Relaxed structures: Gd2SiO5

In Gd2SiO5, one Si atom in 4 was replaced by P or As. All runs used one cell of 32 atoms, in which the atoms and the lattice relaxed.

Gd2SiO5 (P21/c), spin-polarized, relaxed in HSE06:
{"group": "P2_1/c", "cell": {"a": 9.121, "b": 7.138, "c": 6.723, "beta": 107.78}, "sites": [["Gd", "4e", 0.0237, 0.1254, 0.2326], ["Gd", "4e", 0.3869, 0.1509, 0.086], ["O", "4e", 0.1151, 0.1213, 0.948], ["O", "4e", 0.1161, 0.6357, 0.9921], ["O", "4e", 0.2934, 0.0731, 0.3579], ["O", "4e", 0.3678, 0.042, 0.7494], ["O", "4e", 0.4073, 0.7401, 0.5501], ["Si", "4e", 0.2984, 0.5833, 0.0399]]}

P substituting for Si in Gd2SiO5 (P21/c), 1 in 4, spin-polarized, relaxed in PBEsol:
32
Lattice="2.0348 0.0052 -6.4444 -0.0163 -7.0224 0.0006 -9.1217 -0.0211 0.0226" pbc="T T T"
O 0.948 -2.542 -6.431
Si -4.45 -4.151 -6.171
O 0.858 -6.165 -6.085
O -3.525 -5.463 -6.147
Gd -3.717 -1.049 -5.879
O -0.966 -3.976 -5.52
Gd -7.366 -0.922 -4.947
O -1.817 -6.708 -4.784
Gd 1.243 -4.351 -4.75
O -4.223 -3.263 -4.816
O -5.129 -0.43 -4.116
Gd -2.286 -4.531 -3.741
O -6.922 -2.677 -3.545
O -2.583 -1.871 -3.539
Si -1.61 -0.595 -3.446
O -6.991 -6.081 -3.216
O -0.027 -0.947 -3.144
P -5.501 -6.458 -2.96
O -4.6 -5.237 -2.898
O -0.126 -4.362 -2.89
Gd -4.755 -2.527 -2.675
O -1.982 -6.511 -2.267
Gd -8.321 -2.651 -1.693
O -5.324 -0.306 -1.698
O -2.928 -3.829 -1.599
Gd 0.215 -6.141 -1.461
O -6.122 -3.036 -0.896
Gd -3.337 -6.007 -0.48
O -3.61 -1.588 -0.368
Si -2.672 -2.894 -0.28
O -7.947 -0.869 -0.279
O -8.076 -4.475 -0.019

P substituting for Si in Gd2SiO5 (P21/c), 1 in 4, spin-polarized, relaxed in r2SCAN:
32
Lattice="2.0446 0.0051 -6.475 -0.0152 -7.0613 0.0008 -9.1581 -0.0198 0.025" pbc="T T T"
O 0.94 -2.559 -6.47
O -3.54 -5.471 -6.171
Si -4.463 -4.166 -6.198
O 0.867 -6.194 -6.115
Gd -3.725 -1.046 -5.903
O -0.965 -3.986 -5.548
Gd -7.407 -0.925 -4.969
O -1.816 -6.753 -4.797
Gd 1.257 -4.376 -4.771
O -4.243 -3.282 -4.849
O -5.154 -0.416 -4.128
Gd -2.299 -4.552 -3.762
O -6.951 -2.686 -3.559
O -2.588 -1.864 -3.55
Si -1.618 -0.594 -3.461
O -7.004 -6.115 -3.219
O -0.042 -0.953 -3.164
P -5.519 -6.494 -2.974
O -4.623 -5.277 -2.915
O -0.122 -4.389 -2.901
Gd -4.767 -2.547 -2.683
O -1.987 -6.559 -2.283
Gd -8.36 -2.664 -1.699
O -5.34 -0.295 -1.715
O -2.93 -3.849 -1.595
Gd 0.224 -6.174 -1.468
O -6.15 -3.065 -0.896
Gd -3.356 -6.051 -0.484
O -3.62 -1.619 -0.369
Si -2.683 -2.918 -0.28
O -7.982 -0.876 -0.281
O -8.093 -4.498 -0.01

As substituting for Si in Gd2SiO5 (P21/c), 1 in 4, spin-polarized, relaxed in PBEsol:
32
Lattice="1.9197 0.034 -6.4543 0.0147 -6.9567 0.0407 -9.2084 0.0203 -0.1659" pbc="T T T"
O -3.676 -5.397 -6.441
Si -4.583 -4.066 -6.404
O -1.606 -1.476 -6.442
O 0.78 -6.107 -6.108
Gd -3.898 -0.963 -6.032
O -1.03 -3.969 -5.482
O -4.314 -3.122 -5.095
Gd -7.499 -0.817 -5.134
Gd 1.164 -4.301 -4.772
O -2.047 -6.527 -4.704
O -5.333 -0.475 -4.244
Gd -2.326 -4.395 -3.651
O -7.096 -2.611 -3.746
O -7.384 -5.982 -3.589
O -2.709 -1.872 -3.548
Si -1.759 -0.575 -3.478
O -4.605 -4.945 -3.233
O -0.175 -0.965 -3.194
As -5.649 -6.263 -2.863
Gd -4.913 -2.511 -2.941
O -0.22 -4.262 -2.837
O -2.011 -6.423 -2.224
Gd -8.431 -2.576 -1.863
O -4.891 -0.464 -1.722
Gd 0.203 -6.085 -1.514
O -3.044 -3.724 -1.536
O -6.2 -2.965 -1.129
O -7.988 -0.78 -0.521
Gd -3.295 -6.006 -0.397
O -8.112 -4.407 -0.218
Si -2.681 -2.852 -0.203
O -1.057 -2.556 -0.008

As substituting for Si in Gd2SiO5 (P21/c), 1 in 4, spin-polarized, relaxed in r2SCAN:
32
Lattice="1.9396 0.0311 -6.4843 0.0162 -7.0001 0.0379 -9.2411 0.0224 -0.1479" pbc="T T T"
O -1.598 -1.51 -6.502
O -3.667 -5.403 -6.382
Si -4.586 -4.09 -6.396
O 0.795 -6.143 -6.159
Gd -3.886 -0.973 -6.014
O -1.024 -3.98 -5.532
Gd -7.522 -0.825 -5.15
O -4.344 -3.151 -5.085
Gd 1.179 -4.326 -4.8
O -1.992 -6.581 -4.732
O -5.348 -0.465 -4.225
Gd -2.342 -4.433 -3.705
O -7.11 -2.627 -3.741
O -7.388 -6.014 -3.619
O -2.716 -1.848 -3.593
Si -1.75 -0.574 -3.495
O -4.623 -5.013 -3.186
O -0.179 -0.978 -3.203
As -5.684 -6.311 -2.863
O -0.222 -4.293 -2.86
Gd -4.915 -2.528 -2.91
O -2.017 -6.475 -2.253
Gd -8.459 -2.597 -1.855
O -4.94 -0.446 -1.711
O -3.032 -3.727 -1.56
Gd 0.216 -6.124 -1.525
O -6.21 -3.004 -1.093
O -8.012 -0.792 -0.496
Gd -3.311 -6.038 -0.424
O -8.123 -4.438 -0.193
Si -2.687 -2.871 -0.22
O -1.072 -2.571 -0.023

As substituting for Si in Gd2SiO5 (P21/c), 1 in 4, spin-polarized, relaxed in HISS:
32
Lattice="1.9358 0.0326 -6.4677 0.0189 -6.9899 0.0403 -9.2087 0.0261 -0.1433" pbc="T T T"
O -1.599 -1.526 -6.494
O -3.645 -5.372 -6.354
Si -4.561 -4.069 -6.373
O 0.803 -6.13 -6.147
Gd -3.873 -0.962 -5.999
O -1.016 -3.981 -5.522
O -4.327 -3.14 -5.066
Gd -7.498 -0.819 -5.133
Gd 1.185 -4.32 -4.788
O -1.985 -6.587 -4.718
O -5.329 -0.457 -4.196
Gd -2.335 -4.432 -3.696
O -7.086 -2.611 -3.722
O -7.329 -5.999 -3.617
O -2.697 -1.842 -3.565
Si -1.743 -0.57 -3.483
O -4.615 -5.013 -3.166
O -0.18 -0.963 -3.19
As -5.661 -6.303 -2.858
O -0.209 -4.293 -2.858
Gd -4.891 -2.519 -2.89
O -2.004 -6.46 -2.254
Gd -8.432 -2.589 -1.847
O -4.934 -0.42 -1.712
O -3.016 -3.725 -1.552
Gd 0.228 -6.112 -1.521
O -6.187 -2.989 -1.077
O -7.989 -0.791 -0.487
Gd -3.296 -6.034 -0.422
O -8.083 -4.421 -0.193
Si -2.682 -2.877 -0.215
O -1.079 -2.572 -0.013

As substituting for Si in Gd2SiO5 (P21/c), 1 in 4, spin-polarized, relaxed in HSE06:
32
Lattice="1.9405 0.0359 -6.4907 0.0198 -7.0013 0.0442 -9.2509 0.0272 -0.1496" pbc="T T T"
O -1.619 -1.526 -6.515
O -3.66 -5.375 -6.389
Si -4.586 -4.069 -6.41
O 0.804 -6.14 -6.158
Gd -3.902 -0.962 -6.041
O -1.021 -3.987 -5.523
Gd -7.524 -0.816 -5.157
O -4.361 -3.12 -5.105
Gd 1.182 -4.325 -4.797
O -2 -6.594 -4.725
O -5.35 -0.458 -4.23
Gd -2.333 -4.439 -3.688
O -7.125 -2.612 -3.744
O -7.372 -6.01 -3.625
O -2.712 -1.857 -3.564
Si -1.757 -0.575 -3.488
O -4.627 -5 -3.211
O -0.185 -0.966 -3.193
As -5.678 -6.3 -2.877
O -0.209 -4.3 -2.859
Gd -4.921 -2.517 -2.921
O -2.018 -6.468 -2.248
Gd -8.467 -2.592 -1.86
O -4.949 -0.423 -1.725
Gd 0.217 -6.124 -1.518
O -3.026 -3.749 -1.543
O -6.218 -2.989 -1.103
O -8.028 -0.789 -0.499
Gd -3.305 -6.045 -0.406
O -8.121 -4.428 -0.207
Si -2.695 -2.883 -0.207
O -1.083 -2.574 -0.003
